Relaxed structures: Mg3Zn5S5Te3

In Mg3Zn5S5Te3, every Zn atom was replaced by Cd or Hg. Each began in the structure of Mg3Zn5S5Te3, and the atoms and the lattice relaxed within its symmetry.

Mg3Zn5S5Te3 (P3m1), relaxed in PBEsol:
{"group": "P3m1", "cell": {"a": 4.055, "c": 26.664}, "sites": [["Mg", "1b", "1/3", "2/3", 0.2529], ["Mg", "1c", "2/3", "1/3", 0.3731], ["Mg", "1c", "2/3", "1/3", 0.8831], ["S", "1b", "1/3", "2/3", 0.114], ["S", "1b", "1/3", "2/3", 0.3446], ["S", "1b", "1/3", "2/3", 0.5769], ["S", "1c", "2/3", "1/3", 0.2253], ["S", "1c", "2/3", "1/3", 0.4651], ["Te", "1b", "1/3", "2/3", 0.835], ["Te", "1c", "2/3", "1/3", 0.6994], ["Te", "1c", "2/3", "1/3", 0.9875], ["Zn", "1b", "1/3", "2/3", 0.0271], ["Zn", "1b", "1/3", "2/3", 0.4895], ["Zn", "1b", "1/3", "2/3", 0.7377], ["Zn", "1c", "2/3", "1/3", 0.1382], ["Zn", "1c", "2/3", "1/3", 0.6006]]}

Mg3Cd5S5Te3 (P3m1), relaxed in PBEsol:
{"group": "P3m1", "cell": {"a": 4.271, "c": 27.68}, "sites": [["Cd", "1b", "1/3", "2/3", 0.0274], ["Cd", "1b", "1/3", "2/3", 0.4802], ["Cd", "1b", "1/3", "2/3", 0.7424], ["Cd", "1c", "2/3", "1/3", 0.1442], ["Cd", "1c", "2/3", "1/3", 0.5976], ["Mg", "1b", "1/3", "2/3", 0.2569], ["Mg", "1c", "2/3", "1/3", 0.3662], ["Mg", "1c", "2/3", "1/3", 0.8832], ["S", "1b", "1/3", "2/3", 0.1184], ["S", "1b", "1/3", "2/3", 0.3448], ["S", "1b", "1/3", "2/3", 0.5719], ["S", "1c", "2/3", "1/3", 0.2356], ["S", "1c", "2/3", "1/3", 0.4547], ["Te", "1b", "1/3", "2/3", 0.843], ["Te", "1c", "2/3", "1/3", 0.6995], ["Te", "1c", "2/3", "1/3", 0.9842]]}

Mg3Hg5S5Te3 (P3m1), relaxed in PBEsol:
{"group": "P3m1", "cell": {"a": 4.286, "c": 27.839}, "sites": [["Hg", "1b", "1/3", "2/3", 0.0275], ["Hg", "1b", "1/3", "2/3", 0.4789], ["Hg", "1b", "1/3", "2/3", 0.7439], ["Hg", "1c", "2/3", "1/3", 0.1445], ["Hg", "1c", "2/3", "1/3", 0.5976], ["Mg", "1b", "1/3", "2/3", 0.257], ["Mg", "1c", "2/3", "1/3", 0.3648], ["Mg", "1c", "2/3", "1/3", 0.8835], ["S", "1b", "1/3", "2/3", 0.1181], ["S", "1b", "1/3", "2/3", 0.3446], ["S", "1b", "1/3", "2/3", 0.5718], ["S", "1c", "2/3", "1/3", 0.2369], ["S", "1c", "2/3", "1/3", 0.4536], ["Te", "1b", "1/3", "2/3", 0.8435], ["Te", "1c", "2/3", "1/3", 0.7], ["Te", "1c", "2/3", "1/3", 0.9837]]}

Mg3Cd5S5Te3 (P3m1), held on the lattice of Mg3Zn5S5Te3, relaxed in r2SCAN:
{"group": "P3m1", "cell": {"a": 4.083, "c": 26.771}, "sites": [["Cd", "1b", "1/3", "2/3", 0.0294], ["Cd", "1b", "1/3", "2/3", 0.4783], ["Cd", "1b", "1/3", "2/3", 0.744], ["Cd", "1c", "2/3", "1/3", 0.1462], ["Cd", "1c", "2/3", "1/3", 0.5965], ["Mg", "1b", "1/3", "2/3", 0.2574], ["Mg", "1c", "2/3", "1/3", 0.3641], ["Mg", "1c", "2/3", "1/3", 0.8843], ["S", "1b", "1/3", "2/3", 0.1202], ["S", "1b", "1/3", "2/3", 0.345], ["S", "1b", "1/3", "2/3", 0.5703], ["S", "1c", "2/3", "1/3", 0.2382], ["S", "1c", "2/3", "1/3", 0.4521], ["Te", "1b", "1/3", "2/3", 0.8436], ["Te", "1c", "2/3", "1/3", 0.6976], ["Te", "1c", "2/3", "1/3", 0.9828]]}

Mg3Cd5S5Te3 (P3m1), held on the lattice of Mg3Zn5S5Te3, relaxed in PBEsol:
{"group": "P3m1", "cell": {"a": 4.055, "c": 26.663}, "sites": [["Cd", "1b", "1/3", "2/3", 0.0305], ["Cd", "1b", "1/3", "2/3", 0.4779], ["Cd", "1b", "1/3", "2/3", 0.7436], ["Cd", "1c", "2/3", "1/3", 0.1467], ["Cd", "1c", "2/3", "1/3", 0.5956], ["Mg", "1b", "1/3", "2/3", 0.2573], ["Mg", "1c", "2/3", "1/3", 0.3636], ["Mg", "1c", "2/3", "1/3", 0.885], ["S", "1b", "1/3", "2/3", 0.1209], ["S", "1b", "1/3", "2/3", 0.3454], ["S", "1b", "1/3", "2/3", 0.5699], ["S", "1c", "2/3", "1/3", 0.2387], ["S", "1c", "2/3", "1/3", 0.4523], ["Te", "1b", "1/3", "2/3", 0.8427], ["Te", "1c", "2/3", "1/3", 0.6967], ["Te", "1c", "2/3", "1/3", 0.9835]]}
